Relaxed structures: C2ZnN2Se2

In C2ZnN2Se2 at 0.5 GPa, every Se atom was replaced by S or Te. Each began in the structure of C2ZnN2Se2, and the atoms and the lattice relaxed at 0.5 GPa within its symmetry.

C2ZnN2Se2 (C2/m), at 0.5 GPa, relaxed in HSE06+D3 (VASP):
{"group": "C2/m", "cell": {"a": 12.458, "b": 3.683, "c": 5.759, "beta": 93.37}, "sites": [["C", "4i", 0.1251, 0.5, 0.4467], ["N", "4i", 0.1219, 0.5, 0.6477], ["Se", "4i", 0.1351, 0.5, 0.1314], ["Zn", "2a", 0, 0, 0]]}

C2ZnN2Se2 (C2/m), at 0.5 GPa, relaxed in rVV10 (Quantum ESPRESSO):
{"group": "C2/m", "cell": {"a": 12.126, "b": 3.725, "c": 5.784, "beta": 93.26}, "sites": [["C", "4i", 0.129, 0.5, 0.4541], ["N", "4i", 0.1256, 0.5, 0.6569], ["Se", "4i", 0.1407, 0.5, 0.1358], ["Zn", "2a", 0, 0, 0]]}

C2ZnN2Se2 (C2/m), at 0.5 GPa, relaxed in LDA+U (our DFT code):
{"group": "C2/m", "cell": {"a": 11.685, "b": 3.618, "c": 5.618, "beta": 92.51}, "sites": [["C", "4i", 0.1285, 0.5, 0.4557], ["N", "4i", 0.1246, 0.5, 0.6626], ["Se", "4i", 0.1407, 0.5, 0.1334], ["Zn", "2a", 0, 0, 0]]}

C2ZnN2Se2 (C2/m), at 0.5 GPa, relaxed in vdW-DF3-opt2 (Quantum ESPRESSO):
{"group": "C2/m", "cell": {"a": 12.031, "b": 3.678, "c": 5.74, "beta": 93.24}, "sites": [["C", "4i", 0.1282, 0.5, 0.4538], ["N", "4i", 0.1247, 0.5, 0.658], ["Se", "4i", 0.1399, 0.5, 0.1349], ["Zn", "2a", 0, 0, 0]]}

C2ZnN2Se2 (C2/m), at 0.5 GPa, relaxed in r2SCAN+rVV10 (our DFT code):
{"group": "C2/m", "cell": {"a": 12.044, "b": 3.652, "c": 5.751, "beta": 93.26}, "sites": [["C", "4i", 0.1268, 0.5, 0.4532], ["N", "4i", 0.1231, 0.5, 0.6548], ["Se", "4i", 0.1384, 0.5, 0.138], ["Zn", "2a", 0, 0, 0]]}

C2ZnN2S2 (C2/m), at 0.5 GPa, relaxed in HSE06+D3 (VASP):
{"group": "C2/m", "cell": {"a": 11.929, "b": 3.511, "c": 5.622, "beta": 92.28}, "sites": [["C", "4i", 0.1248, 0.5, 0.4303], ["N", "4i", 0.1234, 0.5, 0.6368], ["S", "4i", 0.1318, 0.5, 0.1359], ["Zn", "2a", 0, 0, 0]]}

C2ZnN2S2 (C2/m), at 0.5 GPa, relaxed in rVV10 (Quantum ESPRESSO):
{"group": "C2/m", "cell": {"a": 11.578, "b": 3.534, "c": 5.649, "beta": 92.23}, "sites": [["C", "4i", 0.1287, 0.5, 0.4358], ["N", "4i", 0.1267, 0.5, 0.644], ["S", "4i", 0.1378, 0.5, 0.1398], ["Zn", "2a", 0, 0, 0]]}

C2ZnN2S2 (C2/m), at 0.5 GPa, relaxed in r2SCAN+D3(BJ) (our DFT code):
{"group": "C2/m", "cell": {"a": 11.555, "b": 3.477, "c": 5.608, "beta": 92.21}, "sites": [["C", "4i", 0.1268, 0.5, 0.4358], ["N", "4i", 0.1251, 0.5, 0.6431], ["S", "4i", 0.135, 0.5, 0.1404], ["Zn", "2a", 0, 0, 0]]}

C2ZnN2S2 (C2/m), at 0.5 GPa, relaxed in LDA+U (our DFT code):
{"group": "C2/m", "cell": {"a": 11.14, "b": 3.436, "c": 5.486, "beta": 91.58}, "sites": [["C", "4i", 0.1287, 0.5, 0.439], ["N", "4i", 0.1259, 0.5, 0.6516], ["S", "4i", 0.1388, 0.5, 0.1379], ["Zn", "2a", 0, 0, 0]]}

C2ZnN2S2 (C2/m), at 0.5 GPa, relaxed in vdW-DF3-opt2 (Quantum ESPRESSO):
{"group": "C2/m", "cell": {"a": 11.463, "b": 3.492, "c": 5.603, "beta": 92.22}, "sites": [["C", "4i", 0.1282, 0.5, 0.4365], ["N", "4i", 0.1263, 0.5, 0.6464], ["S", "4i", 0.1375, 0.5, 0.139], ["Zn", "2a", 0, 0, 0]]}

C2ZnN2S2 (C2/m), at 0.5 GPa, relaxed in r2SCAN+rVV10 (our DFT code):
{"group": "C2/m", "cell": {"a": 11.525, "b": 3.476, "c": 5.607, "beta": 92.16}, "sites": [["C", "4i", 0.127, 0.5, 0.4364], ["N", "4i", 0.1252, 0.5, 0.6439], ["S", "4i", 0.1355, 0.5, 0.1406], ["Zn", "2a", 0, 0, 0]]}

C2ZnN2S2 (C2/m), at 0.5 GPa, relaxed in LDA (CP2K):
{"group": "C2/m", "cell": {"a": 11.181, "b": 3.433, "c": 5.493, "beta": 91.68}, "sites": [["C", "4i", 0.1282, 0.5, 0.437], ["N", "4i", 0.126, 0.5, 0.6502], ["S", "4i", 0.1378, 0.5, 0.1366], ["Zn", "2a", 0, 0, 0]]}

C2ZnN2Te2 (C2/m), at 0.5 GPa, relaxed in HSE06+D3 (VASP) (doubtful: two programs disagree under rVV10):
{"group": "C2/m", "cell": {"a": 13.301, "b": 4.004, "c": 5.96, "beta": 94.31}, "sites": [["C", "4i", 0.125, 0.5, 0.4745], ["N", "4i", 0.12, 0.5, 0.6681], ["Te", "4i", 0.137, 0.5, 0.1314], ["Zn", "2a", 0, 0, 0]]}

C2ZnN2Te2 (C2/m), at 0.5 GPa, relaxed in rVV10 (Quantum ESPRESSO) (doubtful: two programs disagree under rVV10):
{"group": "C2/m", "cell": {"a": 12.995, "b": 4.068, "c": 5.98, "beta": 94.1}, "sites": [["C", "4i", 0.1298, 0.5, 0.4849], ["N", "4i", 0.1254, 0.5, 0.6805], ["Te", "4i", 0.142, 0.5, 0.1327], ["Zn", "2a", 0, 0, 0]]}

C2ZnN2Te2 (C2/m), at 0.5 GPa, relaxed in r2SCAN+D3(BJ) (our DFT code) (doubtful: two programs disagree under rVV10):
{"group": "C2/m", "cell": {"a": 12.917, "b": 3.985, "c": 5.977, "beta": 94.61}, "sites": [["C", "4i", 0.1259, 0.5, 0.4808], ["N", "4i", 0.1197, 0.5, 0.6736], ["Te", "4i", 0.1395, 0.5, 0.1398], ["Zn", "2a", 0, 0, 0]]}

C2ZnN2Te2 (C2/m), at 0.5 GPa, relaxed in LDA+U (our DFT code):
{"group": "C2/m", "cell": {"a": 12.462, "b": 3.954, "c": 5.834, "beta": 93.41}, "sites": [["C", "4i", 0.1285, 0.5, 0.4836], ["N", "4i", 0.1226, 0.5, 0.6821], ["Te", "4i", 0.1417, 0.5, 0.1331], ["Zn", "2a", 0, 0, 0]]}

C2ZnN2Te2 (C2/m), at 0.5 GPa, relaxed in vdW-DF3-opt2 (Quantum ESPRESSO):
{"group": "C2/m", "cell": {"a": 12.875, "b": 4.015, "c": 5.928, "beta": 94.11}, "sites": [["C", "4i", 0.1288, 0.5, 0.4847], ["N", "4i", 0.1238, 0.5, 0.6818], ["Te", "4i", 0.1412, 0.5, 0.1322], ["Zn", "2a", 0, 0, 0]]}

C2ZnN2Te2 (C2/m), at 0.5 GPa, relaxed in r2SCAN+rVV10 (our DFT code):
{"group": "C2/m", "cell": {"a": 12.862, "b": 3.985, "c": 5.97, "beta": 94.54}, "sites": [["C", "4i", 0.1261, 0.5, 0.482], ["N", "4i", 0.1199, 0.5, 0.6752], ["Te", "4i", 0.1399, 0.5, 0.1401], ["Zn", "2a", 0, 0, 0]]}

C2ZnN2Te2 (C2/m), at 0.5 GPa, relaxed in LDA (CP2K):
{"group": "C2/m", "cell": {"a": 12.631, "b": 3.955, "c": 5.862, "beta": 93.87}, "sites": [["C", "4i", 0.1276, 0.5, 0.4824], ["N", "4i", 0.1218, 0.5, 0.6806], ["Te", "4i", 0.1406, 0.5, 0.1329], ["Zn", "2a", 0, 0, 0]]}
